Crystal record: MgZn7S8 (I-42m)

MgZn7S8 was modelled from MgCd7Te8 (I-42m; itself made from CdTe by substitution) by replacing Cd by Zn, then replacing Te by S.

The geometry is from r2SCAN (VASP, 450 eV cutoff) under symmetry constraints. Single-point runs followed with the hybrid HSE06 (VASP). Values from PBEsol (VASP) follow a separate relaxation.

Computing times, on virtual CPUs of a shared AMD EPYC server
Method | k-points | One run
r2SCAN (VASP) | 5×5×5 | 3.5 min on 16 CPUs
PBEsol (VASP) | 5×5×5 | 3.8 min on 2 CPUs
mBJ (VASP) | 5×5×5 | 3.2 min on 4 CPUs
HSE06 (VASP) | 3×3×3 | 6.9 min on 16 CPUs
PBE0-1/3 (VASP) | 3×3×3 | 5.9 min on 16 CPUs
One run is the wall time to compute the 16-atom cell from scratch, at fixed geometry with those k-points, plus any analysis of its bands, orbitals and charges, which differs between methods.

The formation energy's elemental references include the S8 molecule.

The crystal is tetragonal (I-42m). Its primitive cell in extended XYZ format, in Å:
16
Lattice="0 -5.4203 0 -5.4203 0 0 2.7102 -2.7102 -10.8405" pbc="T T T"
Mg -2.71 -2.71 0
Zn 0 -5.42 -5.407
Zn -2.71 -2.71 -5.434
Zn -2.71 -5.42 -8.093
Zn 0 0 0
Zn 0 -2.71 -2.747
Zn 0 -2.71 -8.093
Zn -2.71 -5.42 -2.747
S 1.392 -6.812 -9.432
S -1.392 -4.028 -9.432
S -4.102 -4.102 -1.408
S -4.057 -1.363 -4.084
S 1.347 -4.073 -6.756
S -1.318 -1.318 -1.408
S -1.363 -4.057 -4.084
S -1.347 -6.767 -6.756

Method | Band gap (eV) | Formation energy (eV/atom) | Volume per atom (Å³) | Harmonic-mean electron mass (m_e)
r2SCAN | 2.85 | −1.062 | 19.91 | 0.206
HSE06 | 3.50 | n/a | n/a | n/a
PBEsol | 2.21 | −0.885 | 19.62 | 0.178

In r2SCAN the gap is direct; the valence edge is mainly S p and Zn d; the conduction edge is mainly S s and Zn s. PBE0-1/3 typically makes a semiconductor's gap 1.1 eV too wide. The hybrid PBE0-1/3 in the program VASP disagrees on the band gap, giving 4.77 eV.

At 0 K, the machine-learned potential PET-OMat-S+D3(BJ) finds no imaginary vibration in a supercell of 64 atoms.